Cubic Mn6IrFeN2 from first principles

Mn6IrFeN2 was derived from Mn6IrNiN2 (Fm-3m; itself made from Mn3IrN by substitution) by replacing Ni by Fe.

Method
Structure relaxed by PBE in the program Quantum ESPRESSO. Relaxed separately: the machine-learned potential SevenNet-l3i5.

Computing times, on virtual CPUs of a shared server
Method | k-points | One run
PBE (Quantum ESPRESSO) | 8×8×8 | 4 min on 8 CPUs
SevenNet-l3i5 | n/a | under 1 s on 1 CPU
One run is the wall time to compute the 10-atom cell from scratch, at fixed geometry with those k-points, plus any analysis of its bands, orbitals and charges, which differs between methods.

The density of states is a broadened average over interpolated bands, and can be 20% or more from the value at the Fermi level itself. The formation energy's elemental references include antiferromagnetic fcc Mn. The spins were started parallel, and another order may lie lower.

Structure
The crystal is cubic (Fm-3m). Its primitive cell in JSON:
{"lattice_angstrom": [[0.0, 3.7397, 3.7397], [3.7397, 0.0, 3.7397], [3.7397, 3.7397, 0.0]], "species": ["N", "N", "Mn", "Mn", "Mn", "Mn", "Mn", "Mn", "Fe", "Ir"], "fractional": [[0.25, 0.25, 0.25], [0.75, 0.75, 0.75], [0.5, 0.0, 0.0], [0.0, 0.0, 0.5], [0.0, 0.5, 0.0], [0.0, 0.5, 0.5], [0.5, 0.5, 0.0], [0.5, 0.0, 0.5], [0.5, 0.5, 0.5], [0.0, 0.0, 0.0]]}

Properties
Property | PBE | SevenNet-l3i5
Formation energy (eV/atom) | −0.145 | −0.126
Spin moment per atom (μB) | 0.49 | n/a
Volume per atom (Å³) | 10.46 | 11.42
Bulk modulus (GPa) | n/a | 129
Density of states at E_F (states/eV per atom) | 1.25 | n/a

It has no band gap in PBE, and the states at the Fermi level are mainly Mn d.

Stability
At 0 K, SevenNet-l3i5 finds it unstable, with imaginary vibration at the zone centre (down to 38i cm⁻¹).